Relaxed structures: Si5C2Sn3

Hydrostatic pressure was applied to Si5C2Sn3. The atoms and the lattice relaxed at each pressure.

Si5C2Sn3 (Cm), at 5 GPa, relaxed in r2SCAN (VASP):
{"group": "Cm", "cell": {"a": 13.384, "b": 3.251, "c": 9.833, "beta": 123.58}, "sites": [["C", "2a", 0.1416, 0.5, 0.1569], ["C", "2a", 0.3774, 0, 0.3944], ["Si", "2a", 0.0081, 0, 0.7528], ["Si", "2a", 0.1073, 0.5, 0.9488], ["Si", "2a", 0.1256, 0, 0.4471], ["Si", "2a", 0.2151, 0, 0.2743], ["Si", "2a", 0.4573, 0.5, 0.4781], ["Sn", "2a", 0.2901, 0.5, 0.6649], ["Sn", "2a", 0.2937, 0.5, 0.9444], ["Sn", "2a", 0.4837, 0, 0.1882]]}

Si5C2Sn3 (Cm), at 5 GPa, relaxed in PBEsol (VASP):
{"group": "Cm", "cell": {"a": 13.244, "b": 3.196, "c": 9.834, "beta": 122.49}, "sites": [["C", "2a", 0.1401, 0.5, 0.1587], ["C", "2a", 0.3771, 0, 0.3936], ["Si", "2a", 0.0143, 0, 0.7541], ["Si", "2a", 0.1061, 0.5, 0.9522], ["Si", "2a", 0.128, 0, 0.4479], ["Si", "2a", 0.2135, 0, 0.2757], ["Si", "2a", 0.4583, 0.5, 0.4777], ["Sn", "2a", 0.2894, 0.5, 0.9362], ["Sn", "2a", 0.2949, 0.5, 0.6635], ["Sn", "2a", 0.4782, 0, 0.1904]]}

Si5C2Sn3 (Cm), at 10 GPa, relaxed in r2SCAN (VASP):
{"group": "Cm", "cell": {"a": 13.143, "b": 3.194, "c": 9.696, "beta": 123.02}, "sites": [["C", "2a", 0.1221, 0.5, 0.61], ["C", "2a", 0.3608, 0, 0.8434], ["Si", "2a", 0.0411, 0, 0.5223], ["Si", "2a", 0.2863, 0.5, 0.7254], ["Si", "2a", 0.3713, 0.5, 0.5511], ["Si", "2a", 0.3941, 0, 0.0509], ["Si", "2a", 0.4896, 0.5, 0.2483], ["Sn", "2a", 0.0202, 0.5, 0.8083], ["Sn", "2a", 0.2069, 0, 0.3334], ["Sn", "2a", 0.2076, 0, 0.057]]}

Si5C2Sn3 (Cm), at 10 GPa, relaxed in PBEsol (VASP):
{"group": "Cm", "cell": {"a": 12.973, "b": 3.13, "c": 9.72, "beta": 121.77}, "sites": [["C", "2a", 0.1227, 0.5, 0.6103], ["C", "2a", 0.3629, 0, 0.8419], ["Si", "2a", 0.04, 0, 0.5215], ["Si", "2a", 0.288, 0.5, 0.7248], ["Si", "2a", 0.3692, 0.5, 0.5501], ["Si", "2a", 0.396, 0, 0.0472], ["Si", "2a", 0.4811, 0.5, 0.2462], ["Sn", "2a", 0.0266, 0.5, 0.8055], ["Sn", "2a", 0.2013, 0, 0.3357], ["Sn", "2a", 0.2122, 0, 0.0668]]}
